Sc2In2Al3GaN8 (C2/m)

This crystal was modelled from ScInAl2N4 (P2/m; itself made from AlN by substitution) by rearranging the Al and Sc atoms into a pattern of space group Imma, then replacing 25% of the Al by Ga in an ordered pattern.

Method
PBEsol: plane-wave DFT (VASP), gave the structure
PET-MAD-S 1.6: machine-learned potential, relaxed for itself

Computing times, on virtual CPUs of a shared server
Method | k-points | One run
PBEsol (VASP) | 5×5×5 | 4.9 min on 2 CPUs
PET-MAD-S 1.6 | n/a | under 1 s on 1 CPU
One run is the wall time to compute the 16-atom cell from scratch, at fixed geometry with those k-points, plus any analysis of its bands, orbitals and charges, which differs between methods.

Properties
Property | Method and value
Band gap (eV) | PBEsol gives 1.97
Formation energy (eV/atom) | PBEsol gives −0.932, PET-MAD-S 1.6 gives −1.031
Volume per atom (Å³) | PBEsol gives 10.23, PET-MAD-S 1.6 gives 10.19
Bulk modulus (GPa) | PET-MAD-S 1.6 gives 230
Harmonic-mean electron mass (m_e) | PBEsol gives 0.363

In PBEsol the gap is indirect; the valence edge is mainly N p.

Stability
At 0 K, PET-MAD-S 1.6 finds no imaginary vibration at the zone centre.

Structure
The crystal is monoclinic (C2/m). Its primitive cell in POSCAR format:
Sc2In2Al3GaN8
1.0
-5.3213 3.0575 -0.0715
-5.3213 -3.0575 -0.0715
3.5374 0 5.0754
N Ga Sc Al In
8 1 2 3 2
Direct
0.0188 0.0009 0.768
0.5009 0.5188 0.768
0.0096 0.5096 0.2498
0.493 0.993 0.2316
0.4904 0.9904 0.7752
0.007 0.507 0.7933
0.9991 0.9812 0.2569
0.4812 0.4991 0.2569
0.25 0.75 0.0125
0.75 0.25 0.0125
0.75 0.25 0.5125
0.75 0.75 0.0125
0.25 0.25 0.0125
0.25 0.75 0.5125
0.25 0.25 0.5125
0.75 0.75 0.5125